Relaxed structures: Co2Zn11

In Co2Zn11, one Zn atom in 22 (site 1 of 3) was replaced by Ni or Ga. All runs used one cell of 26 atoms, in which the atoms and the lattice relaxed.

Co2Zn11 (I-43m), relaxed in PBEsol (VASP):
{"group": "I-43m", "cell": {"a": 8.787}, "sites": [["Co", "8c", 0.1716, 0.1716, 0.1716], ["Zn", "8c", 0.1038, 0.1038, 0.8962], ["Zn", "12e", 0, 0, 0.3541], ["Zn", "24g", 0.0468, 0.3055, 0.6945]]}

Ni substituting for Zn (site 1 of 3) in Co2Zn11 (I-43m), 1 in 22, spin-polarized, relaxed in PBEsol (VASP):
{"group": "Fmm2", "cell": {"a": 12.352, "b": 12.382, "c": 8.769}, "sites": [["Co", "8c", 0, 0.1749, 0.8315], ["Co", "8d", 0.1693, 0, 0.1707], ["Ni", "4a", 0, 0, 0.6466], ["Zn", "4a", 0, 0, 0.3606], ["Zn", "8c", 0, 0.1084, 0.1091], ["Zn", "8c", 0, 0.1871, 0.5427], ["Zn", "8d", 0.1004, 0, 0.8962], ["Zn", "8d", 0.1929, 0, 0.4538], ["Zn", "16e", 0.1356, 0.1777, 0.3047], ["Zn", "16e", 0.1697, 0.1227, 0.6911], ["Zn", "16e", 0.1781, 0.1759, 0.0003]]}

Ga substituting for Zn (site 1 of 3) in Co2Zn11 (I-43m), 1 in 22, relaxed in PBEsol (VASP):
{"group": "Fmm2", "cell": {"a": 12.412, "b": 12.495, "c": 8.789}, "sites": [["Co", "8c", 0, 0.1715, 0.8274], ["Co", "8d", 0.1691, 0, 0.1759], ["Ga", "4a", 0, 0, 0.3512], ["Zn", "4a", 0, 0, 0.6461], ["Zn", "8c", 0, 0.1056, 0.1013], ["Zn", "8c", 0, 0.195, 0.5464], ["Zn", "8d", 0.1031, 0, 0.897], ["Zn", "8d", 0.1971, 0, 0.455], ["Zn", "16e", 0.1307, 0.1785, 0.3044], ["Zn", "16e", 0.1762, 0.1282, 0.6948], ["Zn", "16e", 0.1776, 0.1768, 0]]}
